Relaxed structures: Hf2FeIr

In Hf2FeIr, one Fe atom in 8 was replaced by Cr, Zn or Ru. All runs used one cell of 32 atoms, in which the atoms and the lattice relaxed.

Hf2FeIr (P4/mmm), spin-polarized, relaxed in r2SCAN:
{"group": "P4/mmm", "cell": {"a": 4.53, "c": 3.252}, "sites": [["Fe", "1a", 0, 0, 0], ["Hf", "2e", 0, 0.5, 0.5], ["Ir", "1c", 0.5, 0.5, 0]]}

Hf2FeIr (P4/mmm), spin-polarized, relaxed in PBEsol:
{"group": "P4/mmm", "cell": {"a": 4.469, "c": 3.245}, "sites": [["Fe", "1a", 0, 0, 0], ["Hf", "2e", 0, 0.5, 0.5], ["Ir", "1c", 0.5, 0.5, 0]]}

Cr substituting for Fe in Hf2FeIr (P4/mmm), 1 in 8, spin-polarized, relaxed in PBEsol:
{"group": "I4/mmm", "cell": {"a": 8.93, "c": 12.997}, "sites": [["Cr", "2a", 0, 0, 0], ["Fe", "2b", 0, 0, 0.5], ["Fe", "4c", 0, 0.5, 0], ["Fe", "4d", 0, 0.5, 0.25], ["Fe", "4e", 0, 0, 0.2508], ["Hf", "16n", 0, 0.2501, 0.3747], ["Hf", "16n", 0, 0.2504, 0.1249], ["Ir", "8f", 0.25, 0.25, 0.25], ["Ir", "8h", 0.2486, 0.2486, 0.5]]}

Zn substituting for Fe in Hf2FeIr (P4/mmm), 1 in 8, spin-polarized, relaxed in r2SCAN:
{"group": "I4/mmm", "cell": {"a": 9.106, "c": 12.981}, "sites": [["Fe", "2b", 0, 0, 0.5], ["Fe", "4c", 0, 0.5, 0], ["Fe", "4d", 0, 0.5, 0.25], ["Fe", "4e", 0, 0, 0.2458], ["Hf", "16n", 0, 0.2487, 0.3752], ["Hf", "16n", 0, 0.2542, 0.1265], ["Ir", "8f", 0.25, 0.25, 0.25], ["Ir", "8h", 0.25, 0.25, 0], ["Zn", "2a", 0, 0, 0]]}

Zn substituting for Fe in Hf2FeIr (P4/mmm), 1 in 8, spin-polarized, relaxed in PBEsol:
{"group": "I4/mmm", "cell": {"a": 8.965, "c": 13.01}, "sites": [["Fe", "2b", 0, 0, 0.5], ["Fe", "4c", 0, 0.5, 0], ["Fe", "4d", 0, 0.5, 0.25], ["Fe", "4e", 0, 0, 0.2482], ["Hf", "16n", 0, 0.2485, 0.3754], ["Hf", "16n", 0, 0.2544, 0.1269], ["Ir", "8f", 0.25, 0.25, 0.25], ["Ir", "8h", 0.2499, 0.2499, 0.5], ["Zn", "2a", 0, 0, 0]]}

Ru substituting for Fe in Hf2FeIr (P4/mmm), 1 in 8, spin-polarized, relaxed in r2SCAN:
{"group": "I4/mmm", "cell": {"a": 9.063, "c": 13.051}, "sites": [["Fe", "2b", 0, 0, 0.5], ["Fe", "4c", 0, 0.5, 0], ["Fe", "4d", 0, 0.5, 0.25], ["Fe", "4e", 0, 0, 0.249], ["Hf", "16n", 0, 0.2496, 0.3754], ["Hf", "16n", 0, 0.2521, 0.1262], ["Ir", "8f", 0.25, 0.25, 0.25], ["Ir", "8h", 0.2494, 0.2494, 0], ["Ru", "2a", 0, 0, 0]]}

Ru substituting for Fe in Hf2FeIr (P4/mmm), 1 in 8, spin-polarized, relaxed in PBEsol:
{"group": "I4/mmm", "cell": {"a": 8.95, "c": 13.012}, "sites": [["Fe", "2b", 0, 0, 0.5], ["Fe", "4c", 0, 0.5, 0], ["Fe", "4d", 0, 0.5, 0.25], ["Fe", "4e", 0, 0, 0.249], ["Hf", "16n", 0, 0.2493, 0.3753], ["Hf", "16n", 0, 0.2526, 0.1262], ["Ir", "8f", 0.25, 0.25, 0.25], ["Ir", "8h", 0.2499, 0.2499, 0], ["Ru", "2a", 0, 0, 0]]}
